Relaxed structures: MgScPt4Ga2

In MgScPt4Ga2, every Sc atom was replaced by Ti, Zr or Hf. Each began in the structure of MgScPt4Ga2, and the atoms and the lattice relaxed within its symmetry.

MgScPt4Ga2 (Amm2), relaxed in r2SCAN (VASP):
{"group": "Amm2", "cell": {"a": 7.185, "b": 3.33, "c": 10.88}, "sites": [["Ga", "2a", 0, 0, 0.2874], ["Ga", "2b", 0.5, 0, 0.7976], ["Mg", "2b", 0.5, 0, 0.0712], ["Pt", "4c", 0.2064, 0, 0.6699], ["Pt", "4c", 0.2936, 0, 0.4163], ["Sc", "2a", 0, 0, 0.0125]]}

MgScPt4Ga2 (Amm2), relaxed in PBEsol (VASP):
{"group": "Amm2", "cell": {"a": 7.246, "b": 3.214, "c": 10.922}, "sites": [["Ga", "2a", 0, 0, 0.2889], ["Ga", "2b", 0.5, 0, 0.796], ["Mg", "2b", 0.5, 0, 0.0709], ["Pt", "4c", 0.2072, 0, 0.6695], ["Pt", "4c", 0.2919, 0, 0.4164], ["Sc", "2a", 0, 0, 0.0134]]}

MgTiPt4Ga2 (Amm2), relaxed in PBEsol (VASP):
{"group": "Amm2", "cell": {"a": 7.212, "b": 2.894, "c": 11.629}, "sites": [["Ga", "2a", 0, 0, 0.297], ["Ga", "2b", 0.5, 0, 0.7897], ["Mg", "2b", 0.5, 0, 0.0706], ["Pt", "4c", 0.2036, 0, 0.6642], ["Pt", "4c", 0.2878, 0, 0.4206], ["Ti", "2a", 0, 0, 0.0143]]}

MgZrPt4Ga2 (Amm2), relaxed in PBEsol (VASP):
{"group": "Amm2", "cell": {"a": 7.186, "b": 3.383, "c": 10.667}, "sites": [["Ga", "2a", 0, 0, 0.2853], ["Ga", "2b", 0.5, 0, 0.7988], ["Mg", "2b", 0.5, 0, 0.0743], ["Pt", "4c", 0.2036, 0, 0.6709], ["Pt", "4c", 0.2932, 0, 0.4174], ["Zr", "2a", 0, 0, 0.0061]]}

MgHfPt4Ga2 (Amm2), relaxed in r2SCAN (VASP):
{"group": "Amm2", "cell": {"a": 7.193, "b": 3.339, "c": 10.865}, "sites": [["Ga", "2a", 0, 0, 0.2871], ["Ga", "2b", 0.5, 0, 0.7976], ["Hf", "2a", 0, 0, 0.0114], ["Mg", "2b", 0.5, 0, 0.0712], ["Pt", "4c", 0.204, 0, 0.6693], ["Pt", "4c", 0.2903, 0, 0.4176]]}

MgHfPt4Ga2 (Amm2), relaxed in PBEsol (VASP):
{"group": "Amm2", "cell": {"a": 7.192, "b": 3.314, "c": 10.787}, "sites": [["Ga", "2a", 0, 0, 0.2871], ["Ga", "2b", 0.5, 0, 0.7975], ["Hf", "2a", 0, 0, 0.0103], ["Mg", "2b", 0.5, 0, 0.0725], ["Pt", "4c", 0.2038, 0, 0.6693], ["Pt", "4c", 0.2902, 0, 0.4176]]}

MgTiPt4Ga2 (Amm2), held on the lattice of MgScPt4Ga2, relaxed in r2SCAN (VASP):
{"group": "Amm2", "cell": {"a": 7.185, "b": 3.329, "c": 10.882}, "sites": [["Ga", "2a", 0, 0, 0.2884], ["Ga", "2b", 0.5, 0, 0.7983], ["Mg", "2b", 0.5, 0, 0.0703], ["Pt", "4c", 0.2018, 0, 0.6661], ["Pt", "4c", 0.2857, 0, 0.4181], ["Ti", "2a", 0, 0, 0.0156]]}

MgTiPt4Ga2 (Amm2), held on the lattice of MgScPt4Ga2, relaxed in PBEsol (VASP):
{"group": "Amm2", "cell": {"a": 7.243, "b": 3.216, "c": 10.921}, "sites": [["Ga", "2a", 0, 0, 0.2901], ["Ga", "2b", 0.5, 0, 0.7971], ["Mg", "2b", 0.5, 0, 0.0704], ["Pt", "4c", 0.2019, 0, 0.6657], ["Pt", "4c", 0.2843, 0, 0.4184], ["Ti", "2a", 0, 0, 0.0155]]}
